Computed properties of InGaMgS4 (R3m)

InGaMgS4 was modelled from InGaZnO4 (R3m) by replacing Zn by Mg, then replacing O by S.

Structure relaxed by r2SCAN in our DFT code. Also run on that structure: RPA@r2SCAN (VASP). Relaxed separately: the hybrid HSE06 (our DFT code) and PBEsol (our DFT code).

Computing times, on virtual CPUs of a shared AMD EPYC server
Method | k-points | One run
r2SCAN (our DFT code) | 7×7×7 | 86 s on 1 CPU
PBEsol (our DFT code) | 7×7×7 | 40 s on 1 CPU
SCAN+rVV10 (VASP) | 7×7×7 | not given
HSE06 (our DFT code) | 4×4×4 | 95 s on 1 CPU
RPA@r2SCAN (VASP) | n/a | not given
One run is the wall time to compute the 7-atom cell from scratch, at fixed geometry with those k-points, plus any analysis of its bands, orbitals and charges, which differs between methods. Semilocal runs correct the energies, forces and stresses of HSE06 (our DFT code) for a coarse k-mesh, and a single run's time leaves them out. The RPA's time for a cell covers about twenty starts of its program, on the primitive cell and several k-meshes, which count as one run.

The formation energy's elemental references include the S8 molecule. The RPA's numerical error is about 5 meV per atom in a crystal with a clear gap and 15 in one without, or at times three times that, so it doesn't resolve smaller differences. The HSE06 k-mesh is coarse, which can put its gap about 0.05 eV off.

Property | r2SCAN | HSE06 | PBEsol | RPA@r2SCAN
Band gap (eV) | 1.22 | 1.75 | 0.96 | n/a
Formation energy (eV/atom) | −0.956 | −0.873 | −0.789 | −1.038
Volume per atom (Å³) | 21.61 | 21.55 | 21.39 | n/a
Bulk modulus (GPa) | 74 | n/a | 72 | n/a
Harmonic-mean electron mass (m_e) | 0.220 | 0.208 | 0.204 | n/a
Harmonic-mean hole mass (m_e) | 1.20 | 1.15 | 1.09 | n/a
Shear modulus (GPa) | 18 | n/a | 15 | n/a

In r2SCAN the gap is indirect; the valence edge is mainly S p; the conduction edge is mainly Ga s and S p.

At 0 K, PBEsol finds no imaginary vibration at the zone centre.

The crystal is trigonal, R3m (No. 160, hexagonal axes), with a = 4.014 Å, c = 32.513 Å. Its sites are S 3a (0, 0, 0.0922), 3a (0, 0, 0.3539), 3a (0, 0, 0.5077), 3a (0, 0, 0.9235); Mg 3a (0, 0, 0.0009); Ga 3a (0, 0, 0.4336); In 3a (0, 0, 0.2168). Mg has 5 S at 2.40 to 2.97 Å; In has 6 S at 2.66 to 2.70 Å; Ga has 5 S at 2.33 to 2.59 Å.